Zr3Cr2Cu (Cmmm)

This crystal was derived from Zr3Fe2Cu (Cmmm) by replacing Fe by Cr.

We optimised the atoms and lattice with plane-wave r2SCAN in VASP, keeping the symmetry. For comparison we relaxed it with PBEsol (GPAW) and the machine-learned potential PET-OMat-S.

Computing times, on virtual CPUs of a shared Intel Xeon server
Method | k-points | One run
r2SCAN (VASP) | 9×9×12 | not given
PBEsol (GPAW) | 9×9×12 | 6.5 min on 8 CPUs
PET-OMat-S | n/a | under 1 s on 1 CPU
One run is the wall time to compute the 6-atom cell from scratch, at fixed geometry with those k-points, plus any analysis of its bands, orbitals and charges, which differs between methods.

r2SCAN tends to overstate a metal's moments. The density of states is a broadened average over interpolated bands, and can be 20% or more from the value at the Fermi level itself. The spins were started parallel, and another order may lie lower.

Property | Method and value
Formation energy (eV/atom) | r2SCAN gives 0.079, PET-OMat-S gives 0.102
Spin moment per atom (μB) | r2SCAN gives 0.76, PBEsol gives 0.41
Volume per atom (Å³) | r2SCAN gives 18.20, PBEsol gives 16.56, PET-OMat-S gives 17.40
Bulk modulus (GPa) | PET-OMat-S gives 93
Density of states at E_F (states/eV per atom) | r2SCAN gives 0.90, PBEsol gives 1.23

It has no band gap in r2SCAN, and the states at the Fermi level are mainly Cr d and Zr d.

At 0 K, PET-OMat-S finds no imaginary vibration in a supercell of 24 atoms. In r2SCAN it is unstable against its elements.

{"space_group": "Cmmm (No. 65)", "abc_angstrom": [4.738, 14.293, 3.224], "angles": [90, 90, 90], "sites": [["Cr", "4j", 0, 0.1738, 0.5], ["Cu", "2c", 0, 0.5, 0.5], ["Zr", "2a", 0, 0, 0], ["Zr", "4i", 0, 0.3381, 0]]}